Relaxed structures: Hf2S3Te

A uniaxial stress strained Hf2S3Te along [010]. Positive strain is tensile. Indices refer to the conventional cell of the ordered crystal (C2/m). The atoms and the rest of the lattice relaxed, so that the only stress is the imposed one.

Hf2S3Te (C2/m), relaxed in r2SCAN+D3(BJ) (VASP):
{"group": "C2/m", "cell": {"a": 25.247, "b": 3.705, "c": 6.392, "beta": 101.49}, "sites": [["Hf", "4i", 0.134, 0.5, 0.6516], ["Hf", "4i", 0.1343, 0, 0.1633], ["S", "4i", 0.0776, 0.5, 0.2776], ["S", "4i", 0.1888, 0.5, 0.0304], ["S", "4i", 0.1899, 0, 0.5395], ["Te", "4i", 0.057, 0, 0.7657]]}

Hf2S3Te (C2/m), relaxed in rev-vdW-DF2 (Quantum ESPRESSO):
{"group": "C2/m", "cell": {"a": 25.215, "b": 3.682, "c": 6.374, "beta": 101.76}, "sites": [["Hf", "4i", 0.134, 0.5, 0.65], ["Hf", "4i", 0.1343, 0, 0.1621], ["S", "4i", 0.0763, 0.5, 0.2741], ["S", "4i", 0.1897, 0.5, 0.0305], ["S", "4i", 0.191, 0, 0.5396], ["Te", "4i", 0.0555, 0, 0.7619]]}

Hf2S3Te (C2/m), -2% uniaxial strain along [010], relaxed in r2SCAN+D3(BJ) (VASP):
{"group": "C2/m", "cell": {"a": 25.396, "b": 3.631, "c": 6.413, "beta": 101.83}, "sites": [["Hf", "4i", 0.1341, 0.5, 0.6522], ["Hf", "4i", 0.1344, 0, 0.1642], ["S", "4i", 0.0773, 0.5, 0.2782], ["S", "4i", 0.189, 0.5, 0.0307], ["S", "4i", 0.1904, 0, 0.5395], ["Te", "4i", 0.0568, 0, 0.7655]]}

Hf2S3Te (C2/m), -2% uniaxial strain along [010], relaxed in rev-vdW-DF2 (Quantum ESPRESSO):
{"group": "C2/m", "cell": {"a": 25.388, "b": 3.609, "c": 6.396, "beta": 102.12}, "sites": [["Hf", "4i", 0.1343, 0.5, 0.6501], ["Hf", "4i", 0.1345, 0, 0.1631], ["S", "4i", 0.076, 0.5, 0.2747], ["S", "4i", 0.1899, 0.5, 0.0304], ["S", "4i", 0.1917, 0, 0.5394], ["Te", "4i", 0.0553, 0, 0.7617]]}

Hf2S3Te (C2/m), -1% uniaxial strain along [010], relaxed in r2SCAN+D3(BJ) (VASP):
{"group": "C2/m", "cell": {"a": 25.321, "b": 3.668, "c": 6.403, "beta": 101.67}, "sites": [["Hf", "4i", 0.134, 0.5, 0.6519], ["Hf", "4i", 0.1343, 0, 0.1637], ["S", "4i", 0.0774, 0.5, 0.2777], ["S", "4i", 0.1889, 0.5, 0.0305], ["S", "4i", 0.1901, 0, 0.5394], ["Te", "4i", 0.0569, 0, 0.7655]]}

Hf2S3Te (C2/m), -1% uniaxial strain along [010], relaxed in rev-vdW-DF2 (Quantum ESPRESSO):
{"group": "C2/m", "cell": {"a": 25.3, "b": 3.646, "c": 6.385, "beta": 101.95}, "sites": [["Hf", "4i", 0.1342, 0.5, 0.65], ["Hf", "4i", 0.1344, 0, 0.1625], ["S", "4i", 0.0762, 0.5, 0.2743], ["S", "4i", 0.1898, 0.5, 0.0305], ["S", "4i", 0.1913, 0, 0.5394], ["Te", "4i", 0.0554, 0, 0.7616]]}

Hf2S3Te (C2/m), +1% uniaxial strain along [010], relaxed in r2SCAN+D3(BJ) (VASP):
{"group": "C2/m", "cell": {"a": 25.178, "b": 3.742, "c": 6.38, "beta": 101.29}, "sites": [["Hf", "4i", 0.1339, 0.5, 0.6513], ["Hf", "4i", 0.1344, 0, 0.1631], ["S", "4i", 0.0778, 0.5, 0.2774], ["S", "4i", 0.1886, 0.5, 0.03], ["S", "4i", 0.1896, 0, 0.5395], ["Te", "4i", 0.057, 0, 0.766]]}

Hf2S3Te (C2/m), +1% uniaxial strain along [010], relaxed in rev-vdW-DF2 (Quantum ESPRESSO):
{"group": "C2/m", "cell": {"a": 25.142, "b": 3.719, "c": 6.363, "beta": 101.56}, "sites": [["Hf", "4i", 0.134, 0.5, 0.6496], ["Hf", "4i", 0.1343, 0, 0.1616], ["S", "4i", 0.0765, 0.5, 0.2739], ["S", "4i", 0.1896, 0.5, 0.0302], ["S", "4i", 0.1907, 0, 0.5395], ["Te", "4i", 0.0557, 0, 0.7622]]}

Hf2S3Te (C2/m), +2% uniaxial strain along [010], relaxed in r2SCAN+D3(BJ) (VASP):
{"group": "C2/m", "cell": {"a": 25.102, "b": 3.779, "c": 6.367, "beta": 101.07}, "sites": [["Hf", "4i", 0.1339, 0.5, 0.651], ["Hf", "4i", 0.1344, 0, 0.1628], ["S", "4i", 0.0779, 0.5, 0.2776], ["S", "4i", 0.1885, 0.5, 0.0298], ["S", "4i", 0.1894, 0, 0.5395], ["Te", "4i", 0.057, 0, 0.7665]]}

Hf2S3Te (C2/m), +2% uniaxial strain along [010], relaxed in rev-vdW-DF2 (Quantum ESPRESSO):
{"group": "C2/m", "cell": {"a": 25.067, "b": 3.756, "c": 6.353, "beta": 101.39}, "sites": [["Hf", "4i", 0.1339, 0.5, 0.649], ["Hf", "4i", 0.1344, 0, 0.161], ["S", "4i", 0.0766, 0.5, 0.2734], ["S", "4i", 0.1895, 0.5, 0.0299], ["S", "4i", 0.1904, 0, 0.5395], ["Te", "4i", 0.0557, 0, 0.7624]]}

Hf2S3Te (C2/m), +2% uniaxial strain along [010], other dimensions held, relaxed in r2SCAN+D3(BJ) (VASP):
{"group": "C2/m", "cell": {"a": 25.247, "b": 3.779, "c": 6.391, "beta": 101.5}, "sites": [["Hf", "4i", 0.1339, 0.5, 0.6508], ["Hf", "4i", 0.1344, 0, 0.1629], ["S", "4i", 0.0783, 0.5, 0.2763], ["S", "4i", 0.1882, 0.5, 0.0306], ["S", "4i", 0.1891, 0, 0.5404], ["Te", "4i", 0.0575, 0, 0.7647]]}

Hf2S3Te (C2/m), +2% uniaxial strain along [010], other dimensions held, relaxed in rev-vdW-DF2 (Quantum ESPRESSO):
{"group": "C2/m", "cell": {"a": 25.217, "b": 3.756, "c": 6.374, "beta": 101.73}, "sites": [["Hf", "4i", 0.1338, 0.5, 0.6494], ["Hf", "4i", 0.1343, 0, 0.1616], ["S", "4i", 0.0769, 0.5, 0.2729], ["S", "4i", 0.189, 0.5, 0.031], ["S", "4i", 0.19, 0, 0.5407], ["Te", "4i", 0.0561, 0, 0.7615]]}
